Relaxed structures: ZnTe

In ZnTe, one Zn atom in 18 was replaced by Au or Hg. All runs used one cell of 36 atoms, in which the atoms and the lattice relaxed.

ZnTe (P63mc), relaxed in HISS:
{"group": "P6_3mc", "cell": {"a": 4.309, "c": 7.093}, "sites": [["Te", "2b", "1/3", "2/3", 0.1207], ["Zn", "2b", "1/3", "2/3", 0.4944]]}

Au substituting for Zn in ZnTe (P63mc), 1 in 18, relaxed in r2SCAN:
{"group": "R3m", "cell": {"a": 12.938, "c": 21.337}, "sites": [["Au", "3a", 0, 0, 0.7737], ["Te", "3a", 0, 0, 0.3181], ["Te", "3a", 0, 0, 0.6476], ["Te", "3a", 0, 0, 0.9844], ["Te", "9b", 0.1073, 0.5536, 0.4863], ["Te", "9b", 0.11, 0.555, 0.1504], ["Te", "9b", 0.111, 0.222, 0.1517], ["Te", "18c", 0.0003, 0.3326, 0.6519], ["Zn", "3a", 0, 0, 0.1088], ["Zn", "3a", 0, 0, 0.4426], ["Zn", "9b", 0.1095, 0.5548, 0.6096], ["Zn", "9b", 0.1106, 0.5553, 0.9429], ["Zn", "9b", 0.1108, 0.2216, 0.6079], ["Zn", "18c", 0.0015, 0.3334, 0.7762]]}

Au substituting for Zn in ZnTe (P63mc), 1 in 18, relaxed in PBEsol:
{"group": "R3m", "cell": {"a": 12.836, "c": 21.155}, "sites": [["Au", "3a", 0, 0, 0.7741], ["Te", "3a", 0, 0, 0.3181], ["Te", "3a", 0, 0, 0.648], ["Te", "3a", 0, 0, 0.9842], ["Te", "9b", 0.1077, 0.5539, 0.4863], ["Te", "9b", 0.1099, 0.5549, 0.1503], ["Te", "9b", 0.111, 0.2219, 0.1517], ["Te", "18c", 0.0004, 0.3325, 0.6518], ["Zn", "3a", 0, 0, 0.1087], ["Zn", "3a", 0, 0, 0.4427], ["Zn", "9b", 0.1094, 0.5547, 0.6097], ["Zn", "9b", 0.1106, 0.5553, 0.943], ["Zn", "9b", 0.1108, 0.2215, 0.6078], ["Zn", "18c", 0.0016, 0.3335, 0.7762]]}

Hg substituting for Zn in ZnTe (P63mc), 1 in 18, relaxed in r2SCAN:
{"group": "R3m", "cell": {"a": 12.991, "c": 21.385}, "sites": [["Hg", "3a", 0, 0, 0.7745], ["Te", "3a", 0, 0, 0.3179], ["Te", "3a", 0, 0, 0.6437], ["Te", "3a", 0, 0, 0.9845], ["Te", "9b", 0.0998, 0.5499, 0.4876], ["Te", "9b", 0.1102, 0.5551, 0.1502], ["Te", "9b", 0.111, 0.222, 0.1515], ["Te", "18c", 0.001, 0.3341, 0.3185], ["Zn", "3a", 0, 0, 0.109], ["Zn", "3a", 0, 0, 0.4425], ["Zn", "9b", 0.1087, 0.5543, 0.2742], ["Zn", "9b", 0.1096, 0.5548, 0.6112], ["Zn", "9b", 0.1111, 0.5555, 0.9426], ["Zn", "18c", 0.0004, 0.3348, 0.7758]]}

Hg substituting for Zn in ZnTe (P63mc), 1 in 18, relaxed in PBEsol:
{"group": "R3m", "cell": {"a": 12.89, "c": 21.204}, "sites": [["Hg", "3a", 0, 0, 0.1081], ["Te", "3a", 0, 0, 0.3178], ["Te", "3a", 0, 0, 0.6513], ["Te", "3a", 0, 0, 0.9771], ["Te", "9b", 0.0999, 0.55, 0.8209], ["Te", "9b", 0.1103, 0.5552, 0.4835], ["Te", "9b", 0.111, 0.2219, 0.4848], ["Te", "18c", 0.001, 0.3341, 0.6517], ["Zn", "3a", 0, 0, 0.4424], ["Zn", "3a", 0, 0, 0.7759], ["Zn", "9b", 0.1087, 0.5543, 0.6076], ["Zn", "9b", 0.1097, 0.5548, 0.9446], ["Zn", "9b", 0.1111, 0.2222, 0.6093], ["Zn", "18c", 0.0003, 0.3348, 0.1092]]}

Hg substituting for Zn in ZnTe (P63mc), 1 in 18, relaxed in HISS:
{"group": "R3m", "cell": {"a": 12.973, "c": 21.357}, "sites": [["Hg", "3a", 0, 0, 0.1083], ["Te", "3a", 0, 0, 0.3178], ["Te", "3a", 0, 0, 0.6513], ["Te", "3a", 0, 0, 0.978], ["Te", "9b", 0.1008, 0.5504, 0.8205], ["Te", "9b", 0.1104, 0.5552, 0.4837], ["Te", "9b", 0.111, 0.222, 0.4848], ["Te", "18c", 0.0009, 0.3339, 0.6517], ["Zn", "3a", 0, 0, 0.4424], ["Zn", "3a", 0, 0, 0.7759], ["Zn", "9b", 0.1091, 0.5545, 0.6078], ["Zn", "9b", 0.1098, 0.5549, 0.9443], ["Zn", "9b", 0.1111, 0.5556, 0.276], ["Zn", "18c", 0.0002, 0.3347, 0.1092]]}
